Relaxed structures: BaMgZn2Ga2

In BaMgZn2Ga2, every Mg atom was replaced by Al or Ca. Each began in the structure of BaMgZn2Ga2, and the atoms and the lattice relaxed within its symmetry.

BaMgZn2Ga2 (P-3m1), relaxed in PBEsol+D3(BJ) (VASP):
{"group": "P-3m1", "cell": {"a": 4.325, "c": 7.612}, "sites": [["Ba", "1a", 0, 0, 0], ["Ga", "2d", "1/3", "2/3", 0.7021], ["Mg", "1b", 0, 0, 0.5], ["Zn", "2d", "1/3", "2/3", 0.3187]]}

BaMgZn2Ga2 (P-3m1), relaxed in OFR2 (VASP):
{"group": "P-3m1", "cell": {"a": 4.361, "c": 7.794}, "sites": [["Ba", "1a", 0, 0, 0], ["Ga", "2d", "1/3", "2/3", 0.6995], ["Mg", "1b", 0, 0, 0.5], ["Zn", "2d", "1/3", "2/3", 0.3208]]}

BaMgZn2Ga2 (P-3m1), relaxed in HSE06 (our DFT code):
{"group": "P-3m1", "cell": {"a": 4.462, "c": 7.894}, "sites": [["Ba", "1a", 0, 0, 0], ["Ga", "2d", "1/3", "2/3", 0.701], ["Mg", "1b", 0, 0, 0.5], ["Zn", "2d", "1/3", "2/3", 0.3199]]}

BaAlZn2Ga2 (P-3m1), unstable to distortion according to a learned potential, relaxed in PBEsol (our DFT code):
{"group": "P-3m1", "cell": {"a": 4.372, "c": 7.579}, "sites": [["Al", "1b", 0, 0, 0.5], ["Ba", "1a", 0, 0, 0], ["Ga", "2d", "1/3", "2/3", 0.7021], ["Zn", "2d", "1/3", "2/3", 0.3265]]}

BaAlZn2Ga2 (P-3m1), unstable to distortion according to a learned potential, relaxed in PBEsol+D3(BJ) (VASP):
{"group": "P-3m1", "cell": {"a": 4.309, "c": 7.452}, "sites": [["Al", "1b", 0, 0, 0.5], ["Ba", "1a", 0, 0, 0], ["Ga", "2d", "1/3", "2/3", 0.705], ["Zn", "2d", "1/3", "2/3", 0.3253]]}

BaAlZn2Ga2 (P-3m1), unstable to distortion according to a learned potential, relaxed in r2SCAN+SOC (our DFT code):
{"group": "P-3m1", "cell": {"a": 4.375, "c": 7.759}, "sites": [["Al", "1b", 0, 0, 0.5], ["Ba", "1a", 0, 0, 0], ["Ga", "2d", "1/3", "2/3", 0.7018], ["Zn", "2d", "1/3", "2/3", 0.3322]]}

BaAlZn2Ga2 (P-3m1), unstable to distortion according to a learned potential, relaxed in HSE06 (our DFT code):
{"group": "P-3m1", "cell": {"a": 4.429, "c": 7.778}, "sites": [["Al", "1b", 0, 0, 0.5], ["Ba", "1a", 0, 0, 0], ["Ga", "2d", "1/3", "2/3", 0.7036], ["Zn", "2d", "1/3", "2/3", 0.3295]]}

BaCaZn2Ga2 (P-3m1), relaxed in PBEsol+D3(BJ) (VASP):
{"group": "P-3m1", "cell": {"a": 4.481, "c": 7.699}, "sites": [["Ba", "1a", 0, 0, 0], ["Ca", "1b", 0, 0, 0.5], ["Ga", "2d", "1/3", "2/3", 0.6985], ["Zn", "2d", "1/3", "2/3", 0.3082]]}

BaCaZn2Ga2 (P-3m1), relaxed in OFR2 (VASP):
{"group": "P-3m1", "cell": {"a": 4.527, "c": 7.917}, "sites": [["Ba", "1a", 0, 0, 0], ["Ca", "1b", 0, 0, 0.5], ["Ga", "2d", "1/3", "2/3", 0.6974], ["Zn", "2d", "1/3", "2/3", 0.31]]}

BaCaZn2Ga2 (P-3m1), relaxed in r2SCAN+SOC (our DFT code):
{"group": "P-3m1", "cell": {"a": 4.574, "c": 8.008}, "sites": [["Ba", "1a", 0, 0, 0], ["Ca", "1b", 0, 0, 0.5], ["Ga", "2d", "1/3", "2/3", 0.6959], ["Zn", "2d", "1/3", "2/3", 0.3111]]}

BaAlZn2Ga2 (P-3m1), held on the lattice of BaMgZn2Ga2, relaxed in r2SCAN (our DFT code):
{"group": "P-3m1", "cell": {"a": 4.401, "c": 7.908}, "sites": [["Al", "1b", 0, 0, 0.5], ["Ba", "1a", 0, 0, 0], ["Ga", "2d", "1/3", "2/3", 0.7017], ["Zn", "2d", "1/3", "2/3", 0.335]]}

BaAlZn2Ga2 (P-3m1), held on the lattice of BaMgZn2Ga2, relaxed in PBEsol (our DFT code):
{"group": "P-3m1", "cell": {"a": 4.382, "c": 7.766}, "sites": [["Al", "1b", 0, 0, 0.5], ["Ba", "1a", 0, 0, 0], ["Ga", "2d", "1/3", "2/3", 0.7023], ["Zn", "2d", "1/3", "2/3", 0.33]]}

BaAlZn2Ga2 (P-3m1), held on the lattice of BaMgZn2Ga2, relaxed in PBEsol+D3(BJ) (VASP):
{"group": "P-3m1", "cell": {"a": 4.325, "c": 7.612}, "sites": [["Al", "1b", 0, 0, 0.5], ["Ba", "1a", 0, 0, 0], ["Ga", "2d", "1/3", "2/3", 0.7043], ["Zn", "2d", "1/3", "2/3", 0.3279]]}

BaAlZn2Ga2 (P-3m1), held on the lattice of BaMgZn2Ga2, relaxed in r2SCAN+SOC (our DFT code):
{"group": "P-3m1", "cell": {"a": 4.4, "c": 7.907}, "sites": [["Al", "1b", 0, 0, 0.5], ["Ba", "1a", 0, 0, 0], ["Ga", "2d", "1/3", "2/3", 0.702], ["Zn", "2d", "1/3", "2/3", 0.3351]]}

BaAlZn2Ga2 (P-3m1), held on the lattice of BaMgZn2Ga2, relaxed in HSE06 (our DFT code):
{"group": "P-3m1", "cell": {"a": 4.462, "c": 7.894}, "sites": [["Al", "1b", 0, 0, 0.5], ["Ba", "1a", 0, 0, 0], ["Ga", "2d", "1/3", "2/3", 0.7026], ["Zn", "2d", "1/3", "2/3", 0.3313]]}
